Crystal record: YVB4 (P6/mmm)

The starting structure is a calculated one from the Open Quantum Materials Database.

r2SCAN: meta-GGA DFT (our DFT code), gave the structure
PBEsol: plane-wave DFT (our DFT code), relaxed for itself

Computing times, on virtual CPUs of a shared Intel Xeon server
Method | k-points | One run
r2SCAN (our DFT code) | 15×15×6 | 35 s on 1 CPU
PBEsol (our DFT code) | 15×15×6 | 36 s on 1 CPU
SCAN (VASP) | 15×15×6 | not given
MS1 (VASP) | 15×15×6 | not given
HSE06 (our DFT code) | 12×12×5 | 30 s on 4 CPUs
RPA@r2SCAN (VASP) | n/a | not given
PBEsol+DMFT (w2dynamics) | 24×24×10 | not given
One run is the wall time to compute the 6-atom cell from scratch, at fixed geometry with those k-points, plus any analysis of its bands, orbitals and charges, which differs between methods. The RPA's time for a cell covers about twenty starts of its program, on the primitive cell and several k-meshes, which count as one run. DMFT's k-points and times are for primitive cells, which can have fewer atoms, and one run covers its bands and all the iterations of its loop.

The plasma energy is the unscreened one, from the bands' slopes on the Fermi surface, which was sampled on a fine grid of its own, and not on the k-mesh. It is not the plasmon's energy, which is shifted by transitions between bands. Among metals that have been measured, Drude fits to optical data mostly come within 10% of such values for simple and noble metals. They are up to about 40% lower for transition metals and their compounds, and lower still for strongly correlated ones. The mean over directions is a root mean square, and can be far from the value in any one direction: here the values in the basal plane and along c differ by a factor of up to 1.6. The resistivity is only the part that phonons cause in a perfect, ordered crystal, by the Boltzmann equation with harmonic phonons and no thermal expansion. ABINIT's is scaled to our DFT code's PBEsol plasma energy. In tests, half of 74 compounds measured 1.1 to 2 times r2SCAN's value, or 1.2 to 2.1 times PBEsol's, in part from their defects. A quarter measured more, carbides often several times as much, and a few about a third less than was computed. The mean over directions is the inverse of the mean conductivity, and is near a polycrystal's value.

Property | Method and value
Formation energy (eV/atom) | r2SCAN gives −0.716, PBEsol gives −0.735
Volume per atom (Å³) | r2SCAN gives 9.65, PBEsol gives 9.47
Resistivity from phonons at 300 K (mean over directions), in μΩ cm | r2SCAN gives 11.45, PBEsol gives 10.48
Drude plasma energy (mean over directions), in eV | r2SCAN gives 4.03, PBEsol gives 4.00

It has no band gap in r2SCAN, and the states at the Fermi level are mainly V d and B p. It has none in HSE06 either. Dynamical mean-field theory (PBEsol+DMFT in w2dynamics; U = 4.9 eV and J = 0.64 eV on V d) describes the paramagnet at 600 K. Such results depend on U and J. The paramagnet is a Fermi liquid. It has a mass enhancement of 1.1 and no large unscreened d moment.

At 0 K, r2SCAN finds no imaginary vibration in a supercell of 300 atoms. The RPA's numerical error is about 5 meV per atom in a crystal with a clear gap and 15 in one without, or at times three times that, so it doesn't resolve smaller differences. In RPA@r2SCAN (VASP), at the r2SCAN geometry, this crystal's formation energy from the elements is −0.693 eV/atom.

The crystal is hexagonal (P6/mmm). Its primitive cell in JSON:
{"lattice_angstrom": [[3.0858, 0.0, 0.0], [-1.5429, 2.6723, 0.0], [0.0, 0.0, 7.0238]], "species": ["B", "B", "B", "B", "V", "Y"], "fractional": [[0.3333, 0.6667, 0.2859], [0.6667, 0.3333, 0.7141], [0.6667, 0.3333, 0.2859], [0.3333, 0.6667, 0.7141], [0.0, 0.0, 0.5], [0.0, 0.0, 0.0]]}